Relaxed structures: Ag

In pure Ag, one Ag atom in 27 was replaced by Rh, Lu or Ir. All runs used one cell of 27 atoms, in which the atoms and the lattice relaxed.

Rh substituting for Ag in Ag (Fm-3m), 1 in 27, relaxed in r2SCAN:
{"group": "Fm-3m", "cell": {"a": 12.273}, "sites": [["Ag", "24e", 0, 0, 0.3334], ["Ag", "32f", 0.1666, 0.1666, 0.3334], ["Ag", "48h", 0, 0.1652, 0.1652], ["Rh", "4a", 0, 0, 0]]}

Rh substituting for Ag in Ag (Fm-3m), 1 in 27, relaxed in PBEsol:
{"group": "Fm-3m", "cell": {"a": 12.125}, "sites": [["Ag", "24e", 0, 0, 0.3334], ["Ag", "32f", 0.1666, 0.1666, 0.3334], ["Ag", "48h", 0, 0.1654, 0.1654], ["Rh", "4a", 0, 0, 0]]}

Rh substituting for Ag in Ag (Fm-3m), 1 in 27, relaxed in r2SCAN+SOC:
{"group": "Fm-3m", "cell": {"a": 12.269}, "sites": [["Ag", "24e", 0, 0, 0.3334], ["Ag", "32f", 0.1666, 0.1666, 0.3334], ["Ag", "48h", 0, 0.1652, 0.1652], ["Rh", "4a", 0, 0, 0]]}

Rh substituting for Ag in Ag (Fm-3m), 1 in 27, relaxed in HSE06:
{"group": "Fm-3m", "cell": {"a": 12.369}, "sites": [["Ag", "24e", 0, 0, 0.3333], ["Ag", "32f", 0.1666, 0.1666, 0.3334], ["Ag", "48h", 0, 0.1648, 0.1648], ["Rh", "4a", 0, 0, 0]]}

Lu substituting for Ag in Ag (Fm-3m), 1 in 27, relaxed in r2SCAN:
{"group": "Fm-3m", "cell": {"a": 12.382}, "sites": [["Ag", "24e", 0, 0, 0.3332], ["Ag", "32f", 0.1665, 0.1665, 0.3335], ["Ag", "48h", 0, 0.1682, 0.1682], ["Lu", "4a", 0, 0, 0]]}

Lu substituting for Ag in Ag (Fm-3m), 1 in 27, relaxed in PBEsol:
{"group": "Fm-3m", "cell": {"a": 12.229}, "sites": [["Ag", "24e", 0, 0, 0.3333], ["Ag", "32f", 0.1666, 0.1666, 0.3334], ["Ag", "48h", 0, 0.1682, 0.1682], ["Lu", "4a", 0, 0, 0]]}

Lu substituting for Ag in Ag (Fm-3m), 1 in 27, relaxed in r2SCAN+SOC:
{"group": "Fm-3m", "cell": {"a": 12.377}, "sites": [["Ag", "24e", 0, 0, 0.3332], ["Ag", "32f", 0.1665, 0.1665, 0.3335], ["Ag", "48h", 0, 0.1682, 0.1682], ["Lu", "4a", 0, 0, 0]]}

Lu substituting for Ag in Ag (Fm-3m), 1 in 27, relaxed in HSE06:
{"group": "Fm-3m", "cell": {"a": 12.492}, "sites": [["Ag", "24e", 0, 0, 0.333], ["Ag", "32f", 0.1665, 0.1665, 0.3335], ["Ag", "48h", 0, 0.1684, 0.1684], ["Lu", "4a", 0, 0, 0]]}

Ir substituting for Ag in Ag (Fm-3m), 1 in 27, relaxed in r2SCAN:
{"group": "Fm-3m", "cell": {"a": 12.272}, "sites": [["Ag", "24e", 0, 0, 0.3337], ["Ag", "32f", 0.1665, 0.1665, 0.3335], ["Ag", "48h", 0, 0.1652, 0.1652], ["Ir", "4a", 0, 0, 0]]}

Ir substituting for Ag in Ag (Fm-3m), 1 in 27, relaxed in PBEsol:
{"group": "Fm-3m", "cell": {"a": 12.126}, "sites": [["Ag", "24e", 0, 0, 0.3336], ["Ag", "32f", 0.1666, 0.1666, 0.3334], ["Ag", "48h", 0, 0.1655, 0.1655], ["Ir", "4a", 0, 0, 0]]}

Ir substituting for Ag in Ag (Fm-3m), 1 in 27, relaxed in r2SCAN+SOC:
{"group": "Fm-3m", "cell": {"a": 12.269}, "sites": [["Ag", "24e", 0, 0, 0.3337], ["Ag", "32f", 0.1665, 0.1665, 0.3335], ["Ag", "48h", 0, 0.1652, 0.1652], ["Ir", "4a", 0, 0, 0]]}

Ir substituting for Ag in Ag (Fm-3m), 1 in 27, relaxed in HSE06:
{"group": "Fm-3m", "cell": {"a": 12.366}, "sites": [["Ag", "24e", 0, 0, 0.3336], ["Ag", "32f", 0.1665, 0.1665, 0.3335], ["Ag", "48h", 0, 0.1647, 0.1647], ["Ir", "4a", 0, 0, 0]]}
